Relaxed structures: MgCu4Sn

In MgCu4Sn, one Sn atom in 4 was replaced by Sb, Pb or Bi. All runs used one cell of 24 atoms, in which the atoms and the lattice relaxed.

Sb substituting for Sn in MgCu4Sn (F-43m), 1 in 4, relaxed in PBE (VASP):
{"group": "P-43m", "cell": {"a": 7.098}, "sites": [["Cu", "4e", 0.3755, 0.3755, 0.3755], ["Cu", "12i", 0.1255, 0.1255, 0.3777], ["Mg", "4e", 0.2506, 0.2506, 0.7494], ["Sb", "1a", 0, 0, 0], ["Sn", "3c", 0, 0.5, 0.5]]}

Pb substituting for Sn in MgCu4Sn (F-43m), 1 in 4, relaxed in PBE (VASP):
{"group": "P-43m", "cell": {"a": 7.115}, "sites": [["Cu", "4e", 0.3759, 0.3759, 0.3759], ["Cu", "12i", 0.1263, 0.1263, 0.379], ["Mg", "4e", 0.251, 0.251, 0.749], ["Pb", "1a", 0, 0, 0], ["Sn", "3c", 0, 0.5, 0.5]]}
